Computed properties of Ba3SrZr2Sn2O12 (I4mm)

This crystal was derived from Ba2ZrSnO6 (P4/mmm; itself made from BaZrO3 by substitution) by replacing 25% of the Ba by Sr in an ordered pattern.

How was it computed?
We optimised the atoms and lattice with plane-wave PBEsol, keeping the symmetry. We then ran the hybrid PBE0+D3(BJ) on the result. For comparison we relaxed it with the machine-learned potential MACE-MPA-0.

Computing times, on virtual CPUs of a shared Intel Xeon (Granite Rapids) server
Method | k-points | One run
PBEsol | 4×4×4 | 50 s on 1 CPU
r2SCAN | 4×4×4 | 53 s on 1 CPU
PBE0+D3(BJ) | 2×2×2 | 2.3 min on 1 CPU
MACE-MPA-0 | n/a | under 1 s on 1 CPU
One run is the wall time to compute the 20-atom cell from scratch, at fixed geometry with those k-points, plus any analysis of its bands, orbitals and charges, which differs between methods.

What does the calculation predict?
Method | Band gap (eV) | Formation energy (eV/atom) | Volume per atom (Å³) | Harmonic-mean electron mass (m_e)
PBEsol | 2.46 | −2.842 | 14.17 | 0.317
PBE0+D3(BJ) | 4.87 | n/a | n/a | n/a
MACE-MPA-0 | n/a | −2.853 | 14.87 | n/a

In PBEsol the gap is nearly direct in this ordered cell; the valence edge is mainly O p.

What is known of its stability?
At 0 K, PBEsol finds it unstable, with imaginary vibration at the zone centre (down to 95i cm⁻¹).

Where are the atoms?
data_Ba3SrZr2Sn2O12
_symmetry_space_group_name_H-M 'I4mm'
_symmetry_Int_Tables_number 107
_cell_length_a 5.869
_cell_length_b 5.869
_cell_length_c 16.456
_cell_angle_alpha 90
_cell_angle_beta 90
_cell_angle_gamma 90
loop_
_atom_site_label
_atom_site_fract_x
_atom_site_fract_y
_atom_site_fract_z
O1 0 0.5 0.3762
O2 0.2487 0.2487 0.2507
O3 0 0.5 0.1237
O4 0.2465 0.2465 0.4975
Zr1 0 0.5 0.2512
Sn1 0 0.5 0.4998
Sr1 0 0 0.3802
Ba1 0 0 0.8766
Ba2 0 0 0.1254
Ba3 0 0 0.6233